Relaxed structures: Ge2Si5C

One point defect at a time was put into Ge2Si5C: C vacancy; Si vacancy (site 2 of 3); Si vacancy (site 3 of 3). The perfect cell has 32 atoms. Its lattice was held, and the atoms relaxed.

Ge2Si5C (Pmm2), relaxed in PBEsol (GPAW):
{"group": "Pmm2", "cell": {"a": 3.705, "b": 7.426, "c": 5.229}, "sites": [["C", "1c", 0.5, 0, 0.9825], ["Ge", "1a", 0, 0, 0.19], ["Ge", "1b", 0, 0.5, 0.2743], ["Si", "1d", 0.5, 0.5, 0.993], ["Si", "2g", 0, 0.2297, 0.5063], ["Si", "2h", 0.5, 0.2131, 0.7737]]}

A neutral C vacancy in Ge2Si5C (Pmm2), 32-atom cell, relaxed in PBEsol (GPAW):
{"group": "Fmm2", "cell": {"a": 14.82, "b": 14.852, "c": 10.458}, "sites": [["C", "4a", 0, 0, 0.3825], ["C", "8d", 0.2407, 0, 0.3842], ["Ge", "8d", 0.121, 0, 0.2769], ["Ge", "8d", 0.1302, 0, 0.8001], ["Ge", "16e", 0.124, 0.2489, 0.2352], ["Si", "8b", 0.25, 0.25, 0.3776], ["Si", "8c", 0, 0.1038, 0.4921], ["Si", "8c", 0, 0.1064, 0.9708], ["Si", "8c", 0, 0.2463, 0.3795], ["Si", "16e", 0.1223, 0.114, 0.1151], ["Si", "16e", 0.1246, 0.1114, 0.6288], ["Si", "16e", 0.2472, 0.1065, 0.4888]]}

A neutral Si vacancy (site 2 of 3) in Ge2Si5C (Pmm2), 32-atom cell, relaxed in PBEsol (GPAW):
31
Lattice="7.4098 0 5.2289 -7.4098 0 5.2289 0 -7.4259 5.2289" pbc="T T T"
Ge 0 -0.144 1.112
Si 0 -2.052 2.64
Si -1.839 -1.617 4.046
Si 1.839 -1.617 4.046
Si -1.837 -3.712 5.248
Si 1.837 -3.712 5.248
Ge -3.759 -3.733 6.666
Ge 3.759 -3.733 6.666
Ge 0 -3.549 6.724
Si -4.023 -5.726 7.898
Si 0 -5.68 7.88
Si 4.023 -5.726 7.898
Si -3.701 -1.7 7.874
Si 3.701 -1.7 7.874
Si 0 -1.421 7.871
Si -1.997 -5.826 9.182
Si 1.997 -5.826 9.182
Si -1.837 -1.527 9.285
Si 1.837 -1.527 9.285
Si -5.99 -5.848 9.369
Si 5.99 -5.848 9.369
C -1.862 -7.388 10.292
C 1.862 -7.388 10.292
C -5.606 -7.417 10.435
C 5.606 -7.417 10.435
Si -1.847 -3.718 10.354
Si 1.847 -3.718 10.354
Ge -3.676 -7.399 11.44
Ge 3.676 -7.399 11.44
Ge 0 -7.053 11.389
Ge 0 -4.25 11.775

A neutral Si vacancy (site 3 of 3) in Ge2Si5C (Pmm2), 32-atom cell, relaxed in PBEsol (GPAW):
{"group": "Fmm2", "cell": {"a": 14.82, "b": 14.852, "c": 10.458}, "sites": [["C", "8b", 0.25, 0.25, 0.1354], ["C", "8c", 0, 0.2468, 0.129], ["Ge", "8d", 0.0943, 0, 0.5074], ["Ge", "8d", 0.1298, 0, 0.9867], ["Ge", "16e", 0.1247, 0.2499, 0.0276], ["Si", "4a", 0, 0, 0.1291], ["Si", "8c", 0, 0.1434, 0.2386], ["Si", "8c", 0, 0.1467, 0.7298], ["Si", "8d", 0.2389, 0, 0.627], ["Si", "16e", 0.1231, 0.1343, 0.8666], ["Si", "16e", 0.1232, 0.1303, 0.3756], ["Si", "16e", 0.2496, 0.142, 0.2389]]}
